Relaxed structures: Nb3W5

In Nb3W5, every Nb atom was replaced by Ti, V or Ta. Each began in the structure of Nb3W5, and the atoms and the lattice relaxed within its symmetry.

Nb3W5 (Im-3m), relaxed in optB86b-vdW (VASP):
{"group": "Im-3m", "cell": {"a": 6.417}, "sites": [["Nb", "6b", 0, 0, 0.5], ["W", "2a", 0, 0, 0], ["W", "8c", 0.25, 0.25, 0.25]]}

Nb3W5 (Im-3m), relaxed in vdW-DF2 (VASP):
{"group": "Im-3m", "cell": {"a": 6.574}, "sites": [["Nb", "6b", 0, 0, 0.5], ["W", "2a", 0, 0, 0], ["W", "8c", 0.25, 0.25, 0.25]]}

Ti3W5 (Im-3m), relaxed in optB86b-vdW (VASP):
{"group": "Im-3m", "cell": {"a": 6.314}, "sites": [["Ti", "6b", 0, 0, 0.5], ["W", "2a", 0, 0, 0], ["W", "8c", 0.25, 0.25, 0.25]]}

Ti3W5 (Im-3m), relaxed in vdW-DF2 (VASP):
{"group": "Im-3m", "cell": {"a": 6.468}, "sites": [["Ti", "6b", 0, 0, 0.5], ["W", "2a", 0, 0, 0], ["W", "8c", 0.25, 0.25, 0.25]]}

V3W5 (Im-3m), relaxed in optB86b-vdW (VASP):
{"group": "Im-3m", "cell": {"a": 6.189}, "sites": [["V", "6b", 0, 0, 0.5], ["W", "2a", 0, 0, 0], ["W", "8c", 0.25, 0.25, 0.25]]}

V3W5 (Im-3m), relaxed in vdW-DF2 (VASP):
{"group": "Im-3m", "cell": {"a": 6.336}, "sites": [["V", "6b", 0, 0, 0.5], ["W", "2a", 0, 0, 0], ["W", "8c", 0.25, 0.25, 0.25]]}

Ta3W5 (Im-3m), relaxed in optB86b-vdW (VASP):
{"group": "Im-3m", "cell": {"a": 6.419}, "sites": [["Ta", "6b", 0, 0, 0.5], ["W", "2a", 0, 0, 0], ["W", "8c", 0.25, 0.25, 0.25]]}

Ta3W5 (Im-3m), relaxed in vdW-DF2 (VASP):
{"group": "Im-3m", "cell": {"a": 6.574}, "sites": [["Ta", "6b", 0, 0, 0.5], ["W", "2a", 0, 0, 0], ["W", "8c", 0.25, 0.25, 0.25]]}

V3W5 (Im-3m), held on the lattice of Nb3W5, relaxed in r2SCAN (our DFT code):
{"group": "Im-3m", "cell": {"a": 6.423}, "sites": [["V", "6b", 0, 0, 0.5], ["W", "2a", 0, 0, 0], ["W", "8c", 0.25, 0.25, 0.25]]}

V3W5 (Im-3m), held on the lattice of Nb3W5, relaxed in PBEsol (our DFT code):
{"group": "Im-3m", "cell": {"a": 6.385}, "sites": [["V", "6b", 0, 0, 0.5], ["W", "2a", 0, 0, 0], ["W", "8c", 0.25, 0.25, 0.25]]}

V3W5 (Im-3m), held on the lattice of Nb3W5, relaxed in optB86b-vdW (VASP):
{"group": "Im-3m", "cell": {"a": 6.417}, "sites": [["V", "6b", 0, 0, 0.5], ["W", "2a", 0, 0, 0], ["W", "8c", 0.25, 0.25, 0.25]]}

V3W5 (Im-3m), held on the lattice of Nb3W5, relaxed in vdW-DF2 (VASP):
{"group": "Im-3m", "cell": {"a": 6.574}, "sites": [["V", "6b", 0, 0, 0.5], ["W", "2a", 0, 0, 0], ["W", "8c", 0.25, 0.25, 0.25]]}

V3W5 (Im-3m), held on the lattice of Nb3W5, relaxed in LDA (SIESTA):
{"group": "Im-3m", "cell": {"a": 6.351}, "sites": [["V", "6b", 0, 0, 0.5], ["W", "2a", 0, 0, 0], ["W", "8c", 0.25, 0.25, 0.25]]}
